Relaxed structures: SrAl4O7

In SrAl4O7, one Sr atom in 4 was replaced by Ag or Hf. All runs used one cell of 48 atoms, in which the atoms and the lattice relaxed.

SrAl4O7 (C2/c), relaxed in r2SCAN+D3(BJ)-ATM:
{"group": "C2/c", "cell": {"a": 13.026, "b": 9.007, "c": 5.537, "beta": 106.15}, "sites": [["Al", "8f", 0.1215, 0.4403, 0.2652], ["Al", "8f", 0.1684, 0.0869, 0.2939], ["O", "4e", 0, 0.4745, 0.75], ["O", "8f", 0.1188, 0.0383, 0.5454], ["O", "8f", 0.1249, 0.2592, 0.1689], ["O", "8f", 0.1902, 0.4442, 0.5972], ["Sr", "4e", 0, 0.1896, 0.75]]}

SrAl4O7 (C2/c), relaxed in PBE0:
{"group": "C2/c", "cell": {"a": 13.076, "b": 9.03, "c": 5.547, "beta": 106.31}, "sites": [["Al", "8f", 0.1212, 0.44, 0.2637], ["Al", "8f", 0.1687, 0.0865, 0.2948], ["O", "4e", 0, 0.4752, 0.75], ["O", "8f", 0.1192, 0.0376, 0.5453], ["O", "8f", 0.1247, 0.2586, 0.171], ["O", "8f", 0.1903, 0.4459, 0.5956], ["Sr", "4e", 0, 0.1886, 0.75]]}

Ag substituting for Sr in SrAl4O7 (C2/c), 1 in 4, spin-polarized, relaxed in r2SCAN:
{"group": "C2", "cell": {"a": 14.424, "b": 8.99, "c": 11.051, "beta": 120.34}, "sites": [["Ag", "2b", 0, 0.7728, 0.5], ["Al", "4c", 0.1203, 0.562, 0.3679], ["Al", "4c", 0.122, 0.4423, 0.1183], ["Al", "4c", 0.1223, 0.5593, 0.8671], ["Al", "4c", 0.1244, 0.4395, 0.6184], ["Al", "4c", 0.1642, 0.9166, 0.3966], ["Al", "4c", 0.1645, 0.0847, 0.6415], ["Al", "4c", 0.1665, 0.912, 0.8922], ["Al", "4c", 0.1669, 0.0855, 0.1448], ["O", "2a", 0, 0.5253, 0], ["O", "2b", 0, 0.5243, 0.5], ["O", "4c", 0.0002, 0.4761, 0.7493], ["O", "4c", 0.115, 0.7455, 0.4211], ["O", "4c", 0.1162, 0.9575, 0.7162], ["O", "4c", 0.1175, 0.0377, 0.9695], ["O", "4c", 0.1185, 0.957, 0.2207], ["O", "4c", 0.1217, 0.0549, 0.4664], ["O", "4c", 0.124, 0.2584, 0.6662], ["O", "4c", 0.1254, 0.2591, 0.1665], ["O", "4c", 0.1257, 0.7404, 0.9179], ["O", "4c", 0.1905, 0.5602, 0.2712], ["O", "4c", 0.1914, 0.4455, 0.0206], ["O", "4c", 0.1917, 0.5535, 0.7699], ["O", "4c", 0.192, 0.445, 0.5188], ["Sr", "2a", 0, 0.8098, 0], ["Sr", "4c", 0.0015, 0.1909, 0.7524]]}

Ag substituting for Sr in SrAl4O7 (C2/c), 1 in 4, spin-polarized, relaxed in PBEsol:
{"group": "C2", "cell": {"a": 14.365, "b": 9.006, "c": 11.039, "beta": 119.98}, "sites": [["Ag", "2b", 0, 0.7745, 0.5], ["Al", "4c", 0.1192, 0.5617, 0.3708], ["Al", "4c", 0.1209, 0.4428, 0.1213], ["Al", "4c", 0.1213, 0.5587, 0.87], ["Al", "4c", 0.1236, 0.4395, 0.6212], ["Al", "4c", 0.1637, 0.9169, 0.3952], ["Al", "4c", 0.164, 0.0847, 0.6398], ["Al", "4c", 0.166, 0.9115, 0.8905], ["Al", "4c", 0.1665, 0.0857, 0.1434], ["O", "2a", 0, 0.5286, 0], ["O", "2b", 0, 0.526, 0.5], ["O", "4c", 0, 0.4729, 0.2503], ["O", "4c", 0.1134, 0.7467, 0.4218], ["O", "4c", 0.1147, 0.956, 0.7136], ["O", "4c", 0.1164, 0.0385, 0.9675], ["O", "4c", 0.1173, 0.956, 0.2187], ["O", "4c", 0.1213, 0.0576, 0.4641], ["O", "4c", 0.1231, 0.2574, 0.6674], ["O", "4c", 0.1242, 0.2585, 0.1672], ["O", "4c", 0.1244, 0.7409, 0.9185], ["O", "4c", 0.1906, 0.5607, 0.2739], ["O", "4c", 0.1917, 0.4455, 0.0236], ["O", "4c", 0.1918, 0.5534, 0.7725], ["O", "4c", 0.1921, 0.4447, 0.5212], ["Sr", "2a", 0, 0.8122, 0], ["Sr", "4c", 0.0014, 0.1888, 0.7526]]}

Ag substituting for Sr in SrAl4O7 (C2/c), 1 in 4, spin-polarized, relaxed in r2SCAN+D3(BJ)-ATM:
{"group": "C2", "cell": {"a": 14.393, "b": 8.969, "c": 11.027, "beta": 120.41}, "sites": [["Ag", "2b", 0, 0.7735, 0.5], ["Al", "4c", 0.1203, 0.5621, 0.368], ["Al", "4c", 0.1222, 0.4423, 0.1186], ["Al", "4c", 0.1224, 0.5591, 0.8673], ["Al", "4c", 0.1244, 0.4397, 0.6184], ["Al", "4c", 0.1642, 0.9165, 0.3965], ["Al", "4c", 0.1643, 0.0849, 0.6413], ["Al", "4c", 0.1662, 0.9118, 0.8918], ["Al", "4c", 0.1667, 0.0855, 0.1447], ["O", "2a", 0, 0.5255, 0], ["O", "2b", 0, 0.525, 0.5], ["O", "4c", 0.0001, 0.4757, 0.7494], ["O", "4c", 0.1151, 0.7455, 0.4218], ["O", "4c", 0.1158, 0.9566, 0.7153], ["O", "4c", 0.1173, 0.038, 0.9691], ["O", "4c", 0.1183, 0.9565, 0.2204], ["O", "4c", 0.1217, 0.0556, 0.466], ["O", "4c", 0.124, 0.2586, 0.6666], ["O", "4c", 0.1256, 0.2592, 0.1673], ["O", "4c", 0.1257, 0.7401, 0.9183], ["O", "4c", 0.1905, 0.5611, 0.2711], ["O", "4c", 0.1916, 0.4448, 0.0207], ["O", "4c", 0.1918, 0.5541, 0.7698], ["O", "4c", 0.1919, 0.4443, 0.5186], ["Sr", "2a", 0, 0.8094, 0], ["Sr", "4c", 0.0014, 0.1913, 0.7524]]}

Ag substituting for Sr in SrAl4O7 (C2/c), 1 in 4, spin-polarized, relaxed in PBE0:
{"group": "C2", "cell": {"a": 14.4, "b": 8.989, "c": 11.044, "beta": 120.12}, "sites": [["Ag", "2b", 0, 0.7699, 0.5], ["Al", "4c", 0.12, 0.5621, 0.3684], ["Al", "4c", 0.1217, 0.442, 0.1188], ["Al", "4c", 0.122, 0.5594, 0.8676], ["Al", "4c", 0.1242, 0.4396, 0.6189], ["Al", "4c", 0.1644, 0.9165, 0.397], ["Al", "4c", 0.165, 0.085, 0.6419], ["Al", "4c", 0.1668, 0.9125, 0.8925], ["Al", "4c", 0.167, 0.0852, 0.1451], ["O", "2a", 0, 0.5249, 0], ["O", "2b", 0, 0.5255, 0.5], ["O", "4c", 0.0002, 0.4763, 0.749], ["O", "4c", 0.114, 0.7457, 0.4216], ["O", "4c", 0.1168, 0.9587, 0.7173], ["O", "4c", 0.1176, 0.0375, 0.9702], ["O", "4c", 0.1187, 0.9568, 0.2214], ["O", "4c", 0.1223, 0.0548, 0.4671], ["O", "4c", 0.1237, 0.2585, 0.6655], ["O", "4c", 0.1252, 0.2587, 0.1666], ["O", "4c", 0.1254, 0.7408, 0.9172], ["O", "4c", 0.1902, 0.5599, 0.2715], ["O", "4c", 0.1913, 0.4462, 0.0209], ["O", "4c", 0.1917, 0.553, 0.7703], ["O", "4c", 0.1919, 0.4456, 0.5192], ["Sr", "2a", 0, 0.8105, 0], ["Sr", "4c", 0.0014, 0.1896, 0.7518]]}

Ag substituting for Sr in SrAl4O7 (C2/c), 1 in 4, spin-polarized, relaxed in HSE06:
{"group": "C2", "cell": {"a": 14.405, "b": 8.992, "c": 11.047, "beta": 120.11}, "sites": [["Ag", "2b", 0, 0.7696, 0.5], ["Al", "4c", 0.12, 0.5621, 0.3683], ["Al", "4c", 0.1217, 0.4419, 0.1187], ["Al", "4c", 0.122, 0.5595, 0.8676], ["Al", "4c", 0.1242, 0.4396, 0.6189], ["Al", "4c", 0.1644, 0.9166, 0.397], ["Al", "4c", 0.1651, 0.085, 0.642], ["Al", "4c", 0.1669, 0.9126, 0.8927], ["Al", "4c", 0.1671, 0.0852, 0.1452], ["O", "2a", 0, 0.5249, 0], ["O", "2b", 0, 0.5253, 0.5], ["O", "4c", 0.0002, 0.4764, 0.749], ["O", "4c", 0.1141, 0.7457, 0.4215], ["O", "4c", 0.1169, 0.959, 0.7175], ["O", "4c", 0.1177, 0.0375, 0.9703], ["O", "4c", 0.1188, 0.9568, 0.2215], ["O", "4c", 0.1223, 0.0547, 0.4672], ["O", "4c", 0.1237, 0.2585, 0.6655], ["O", "4c", 0.1252, 0.2587, 0.1666], ["O", "4c", 0.1254, 0.7409, 0.9172], ["O", "4c", 0.1902, 0.5598, 0.2714], ["O", "4c", 0.1912, 0.4462, 0.0208], ["O", "4c", 0.1917, 0.553, 0.7702], ["O", "4c", 0.1919, 0.4457, 0.5191], ["Sr", "2a", 0, 0.8106, 0], ["Sr", "4c", 0.0014, 0.1895, 0.7518]]}

Hf substituting for Sr in SrAl4O7 (C2/c), 1 in 4, spin-polarized, relaxed in r2SCAN (doubtful: the result may have an error that comes from the set-up or the analysis):
{"group": "C2", "cell": {"a": 14.403, "b": 9.084, "c": 10.908, "beta": 119.52}, "sites": [["Al", "4c", 0.1092, 0.5642, 0.3757], ["Al", "4c", 0.1177, 0.4431, 0.1242], ["Al", "4c", 0.1233, 0.4338, 0.6251], ["Al", "4c", 0.1233, 0.5593, 0.8738], ["Al", "4c", 0.1669, 0.086, 0.1417], ["Al", "4c", 0.1669, 0.9079, 0.3943], ["Al", "4c", 0.1677, 0.9103, 0.8905], ["Al", "4c", 0.1759, 0.0881, 0.6475], ["Hf", "2b", 0, 0.8718, 0.5], ["O", "2a", 0, 0.5287, 0], ["O", "2b", 0, 0.5005, 0.5], ["O", "4c", 0.0037, 0.472, 0.7543], ["O", "4c", 0.1028, 0.7511, 0.4189], ["O", "4c", 0.1126, 0.0299, 0.4703], ["O", "4c", 0.1161, 0.9476, 0.7057], ["O", "4c", 0.1162, 0.9615, 0.2193], ["O", "4c", 0.1168, 0.038, 0.9639], ["O", "4c", 0.1239, 0.2579, 0.1637], ["O", "4c", 0.1257, 0.742, 0.9165], ["O", "4c", 0.1327, 0.2523, 0.6783], ["O", "4c", 0.1848, 0.5597, 0.2782], ["O", "4c", 0.1926, 0.4472, 0.5237], ["O", "4c", 0.1938, 0.5482, 0.7765], ["O", "4c", 0.1941, 0.4534, 0.0326], ["Sr", "2a", 0, 0.8118, 0], ["Sr", "4c", 0.0011, 0.1902, 0.2491]]}

Hf substituting for Sr in SrAl4O7 (C2/c), 1 in 4, spin-polarized, relaxed in PBEsol (doubtful: the result may have an error that comes from the set-up or the analysis):
{"group": "C2", "cell": {"a": 14.282, "b": 9.106, "c": 10.855, "beta": 118.68}, "sites": [["Al", "4c", 0.1057, 0.5636, 0.3814], ["Al", "4c", 0.115, 0.4444, 0.1305], ["Al", "4c", 0.1212, 0.5585, 0.8795], ["Al", "4c", 0.1219, 0.4337, 0.6303], ["Al", "4c", 0.1673, 0.0869, 0.1403], ["Al", "4c", 0.1673, 0.9063, 0.3928], ["Al", "4c", 0.1682, 0.9098, 0.8889], ["Al", "4c", 0.1765, 0.0887, 0.6458], ["Hf", "2b", 0, 0.8734, 0.5], ["O", "2a", 0, 0.5331, 0], ["O", "2b", 0, 0.5047, 0.5], ["O", "4c", 0.0031, 0.4678, 0.7552], ["O", "4c", 0.0996, 0.7529, 0.4208], ["O", "4c", 0.1117, 0.0302, 0.4684], ["O", "4c", 0.1153, 0.9467, 0.7034], ["O", "4c", 0.1154, 0.9607, 0.2174], ["O", "4c", 0.1161, 0.0391, 0.9618], ["O", "4c", 0.1235, 0.2574, 0.166], ["O", "4c", 0.1247, 0.7431, 0.9178], ["O", "4c", 0.1317, 0.251, 0.6802], ["O", "4c", 0.1838, 0.562, 0.2832], ["O", "4c", 0.192, 0.4471, 0.5275], ["O", "4c", 0.1933, 0.5476, 0.7809], ["O", "4c", 0.1937, 0.4543, 0.0381], ["Sr", "2a", 0, 0.8169, 0], ["Sr", "4c", 0.0013, 0.1843, 0.2494]]}

Hf substituting for Sr in SrAl4O7 (C2/c), 1 in 4, spin-polarized, relaxed in r2SCAN+D3(BJ)-ATM (doubtful: the result may have an error that comes from the set-up or the analysis):
{"group": "C2", "cell": {"a": 14.367, "b": 9.061, "c": 10.882, "beta": 119.5}, "sites": [["Al", "4c", 0.1089, 0.5639, 0.3761], ["Al", "4c", 0.1176, 0.4434, 0.1247], ["Al", "4c", 0.1232, 0.434, 0.6255], ["Al", "4c", 0.1232, 0.5591, 0.8742], ["Al", "4c", 0.1668, 0.0862, 0.1417], ["Al", "4c", 0.167, 0.9075, 0.3944], ["Al", "4c", 0.1677, 0.9102, 0.8905], ["Al", "4c", 0.176, 0.0883, 0.6474], ["Hf", "2b", 0, 0.8711, 0.5], ["O", "2a", 0, 0.5294, 0], ["O", "2b", 0, 0.5014, 0.5], ["O", "4c", 0.0037, 0.4713, 0.7544], ["O", "4c", 0.1025, 0.751, 0.4193], ["O", "4c", 0.1127, 0.0304, 0.4701], ["O", "4c", 0.1162, 0.9472, 0.7056], ["O", "4c", 0.1162, 0.9609, 0.2191], ["O", "4c", 0.1167, 0.0385, 0.9636], ["O", "4c", 0.1241, 0.2581, 0.1645], ["O", "4c", 0.1258, 0.7419, 0.9171], ["O", "4c", 0.1329, 0.2524, 0.6792], ["O", "4c", 0.1845, 0.5607, 0.2784], ["O", "4c", 0.1924, 0.4463, 0.5236], ["O", "4c", 0.1937, 0.5489, 0.7765], ["O", "4c", 0.194, 0.4529, 0.0328], ["Sr", "2a", 0, 0.812, 0], ["Sr", "4c", 0.0013, 0.1898, 0.2495]]}

Hf substituting for Sr in SrAl4O7 (C2/c), 1 in 4, spin-polarized, relaxed in PBE0 (doubtful: the result may have an error that comes from the set-up or the analysis):
{"group": "C2", "cell": {"a": 14.386, "b": 9.084, "c": 10.903, "beta": 119.39}, "sites": [["Al", "4c", 0.1093, 0.5643, 0.376], ["Al", "4c", 0.1176, 0.4427, 0.1245], ["Al", "4c", 0.123, 0.5594, 0.874], ["Al", "4c", 0.123, 0.4338, 0.6251], ["Al", "4c", 0.1669, 0.9078, 0.3943], ["Al", "4c", 0.1671, 0.0857, 0.1418], ["Al", "4c", 0.1678, 0.9106, 0.8903], ["Al", "4c", 0.176, 0.0884, 0.647], ["Hf", "2b", 0, 0.8723, 0.5], ["O", "2a", 0, 0.5282, 0], ["O", "2b", 0, 0.5009, 0.5], ["O", "4c", 0.0034, 0.4724, 0.7542], ["O", "4c", 0.1025, 0.7511, 0.4186], ["O", "4c", 0.1124, 0.0296, 0.4703], ["O", "4c", 0.1162, 0.9482, 0.7057], ["O", "4c", 0.1164, 0.9613, 0.2194], ["O", "4c", 0.1172, 0.0379, 0.9641], ["O", "4c", 0.1237, 0.2575, 0.1631], ["O", "4c", 0.1255, 0.7423, 0.9158], ["O", "4c", 0.1319, 0.2522, 0.6774], ["O", "4c", 0.1849, 0.5589, 0.2784], ["O", "4c", 0.1928, 0.448, 0.5242], ["O", "4c", 0.1937, 0.5476, 0.7768], ["O", "4c", 0.194, 0.4538, 0.0328], ["Sr", "2a", 0, 0.8123, 0], ["Sr", "4c", 0.001, 0.1898, 0.2485]]}

Hf substituting for Sr in SrAl4O7 (C2/c), 1 in 4, spin-polarized, relaxed in HSE06 (doubtful: the result may have an error that comes from the set-up or the analysis):
{"group": "C2", "cell": {"a": 14.393, "b": 9.085, "c": 10.899, "beta": 119.37}, "sites": [["Al", "4c", 0.1091, 0.5644, 0.3761], ["Al", "4c", 0.1175, 0.4427, 0.1244], ["Al", "4c", 0.123, 0.5596, 0.874], ["Al", "4c", 0.1232, 0.4337, 0.6254], ["Al", "4c", 0.1671, 0.0856, 0.1417], ["Al", "4c", 0.1671, 0.9076, 0.3943], ["Al", "4c", 0.1679, 0.9107, 0.8903], ["Al", "4c", 0.1762, 0.0885, 0.647], ["Hf", "2b", 0, 0.873, 0.5], ["O", "2a", 0, 0.528, 0], ["O", "2b", 0, 0.4993, 0.5], ["O", "4c", 0.0035, 0.4725, 0.7545], ["O", "4c", 0.1022, 0.7513, 0.4183], ["O", "4c", 0.1126, 0.0299, 0.4702], ["O", "4c", 0.1164, 0.9613, 0.2192], ["O", "4c", 0.1165, 0.9484, 0.7058], ["O", "4c", 0.1172, 0.0381, 0.9639], ["O", "4c", 0.1231, 0.2573, 0.1622], ["O", "4c", 0.1261, 0.7424, 0.9167], ["O", "4c", 0.1328, 0.2522, 0.6786], ["O", "4c", 0.1847, 0.5586, 0.2782], ["O", "4c", 0.1926, 0.4481, 0.5242], ["O", "4c", 0.1938, 0.5476, 0.777], ["O", "4c", 0.1939, 0.4536, 0.0325], ["Sr", "2a", 0, 0.8122, 0], ["Sr", "4c", 0.0011, 0.1896, 0.249]]}
